Relaxed structures: B4N3P

In B4N3P, every P atom was replaced by As or Sb. Each began in the structure of B4N3P, and the atoms and the lattice relaxed within its symmetry.

B4N3P (P-6m2), unstable to distortion according to a learned potential, relaxed in rev-vdW-DF2 (VASP):
{"group": "P-6m2", "cell": {"a": 2.728, "c": 13.243}, "sites": [["B", "1e", "2/3", "1/3", 0], ["B", "1f", "2/3", "1/3", 0.5], ["B", "2i", "2/3", "1/3", 0.2506], ["N", "1b", 0, 0, 0.5], ["N", "2h", "1/3", "2/3", 0.2509], ["P", "1a", 0, 0, 0]]}

B4N3P (P-6m2), unstable to distortion according to a learned potential, relaxed in LDA (CP2K):
{"group": "P-6m2", "cell": {"a": 2.701, "c": 13.167}, "sites": [["B", "1e", "2/3", "1/3", 0], ["B", "1f", "2/3", "1/3", 0.5], ["B", "2i", "2/3", "1/3", 0.25], ["N", "1b", 0, 0, 0.5], ["N", "2h", "1/3", "2/3", 0.2503], ["P", "1a", 0, 0, 0]]}

B4N3As (P-6m2), unstable to distortion according to a learned potential, relaxed in rev-vdW-DF2 (VASP):
{"group": "P-6m2", "cell": {"a": 2.814, "c": 13.271}, "sites": [["As", "1a", 0, 0, 0], ["B", "1e", "2/3", "1/3", 0], ["B", "1f", "2/3", "1/3", 0.5], ["B", "2i", "2/3", "1/3", 0.2512], ["N", "1b", 0, 0, 0.5], ["N", "2h", "1/3", "2/3", 0.2514]]}

B4N3As (P-6m2), unstable to distortion according to a learned potential, relaxed in r2SCAN+D3(BJ) (GPAW):
{"group": "P-6m2", "cell": {"a": 2.798, "c": 13.417}, "sites": [["As", "1a", 0, 0, 0], ["B", "1e", "2/3", "1/3", 0], ["B", "1f", "2/3", "1/3", 0.5], ["B", "2i", "2/3", "1/3", 0.2508], ["N", "1b", 0, 0, 0.5], ["N", "2h", "1/3", "2/3", 0.251]]}

B4N3As (P-6m2), unstable to distortion according to a learned potential, relaxed in LDA (CP2K):
{"group": "P-6m2", "cell": {"a": 2.771, "c": 13.171}, "sites": [["As", "1a", 0, 0, 0], ["B", "1e", "2/3", "1/3", 0], ["B", "1f", "2/3", "1/3", 0.5], ["B", "2i", "2/3", "1/3", 0.2507], ["N", "1b", 0, 0, 0.5], ["N", "2h", "1/3", "2/3", 0.2509]]}

B4N3Sb (P-6m2), unstable to distortion according to a learned potential, relaxed in rev-vdW-DF2 (VASP) (doubtful):
{"group": "P-6m2", "cell": {"a": 3.004, "c": 13.023}, "sites": [["B", "1e", "2/3", "1/3", 0], ["B", "1f", "2/3", "1/3", 0.5], ["B", "2i", "2/3", "1/3", 0.2534], ["N", "1b", 0, 0, 0.5], ["N", "2h", "1/3", "2/3", 0.2534], ["Sb", "1a", 0, 0, 0]]}

B4N3Sb (P-6m2), unstable to distortion according to a learned potential, relaxed in LDA (CP2K):
{"group": "P-6m2", "cell": {"a": 2.95, "c": 12.968}, "sites": [["B", "1e", "2/3", "1/3", 0], ["B", "1f", "2/3", "1/3", 0.5], ["B", "2i", "2/3", "1/3", 0.2543], ["N", "1b", 0, 0, 0.5], ["N", "2h", "1/3", "2/3", 0.2544], ["Sb", "1a", 0, 0, 0]]}

B4N3As (P-6m2), held on the lattice of B4N3P, relaxed in rev-vdW-DF2 (VASP):
{"group": "P-6m2", "cell": {"a": 2.728, "c": 13.241}, "sites": [["As", "1a", 0, 0, 0], ["B", "1e", "2/3", "1/3", 0], ["B", "1f", "2/3", "1/3", 0.5], ["B", "2i", "2/3", "1/3", 0.251], ["N", "1b", 0, 0, 0.5], ["N", "2h", "1/3", "2/3", 0.2513]]}

B4N3As (P-6m2), held on the lattice of B4N3P, relaxed in LDA (CP2K):
{"group": "P-6m2", "cell": {"a": 2.701, "c": 13.174}, "sites": [["As", "1a", 0, 0, 0], ["B", "1e", "2/3", "1/3", 0], ["B", "1f", "2/3", "1/3", 0.5], ["B", "2i", "2/3", "1/3", 0.2505], ["N", "1b", 0, 0, 0.5], ["N", "2h", "1/3", "2/3", 0.2508]]}
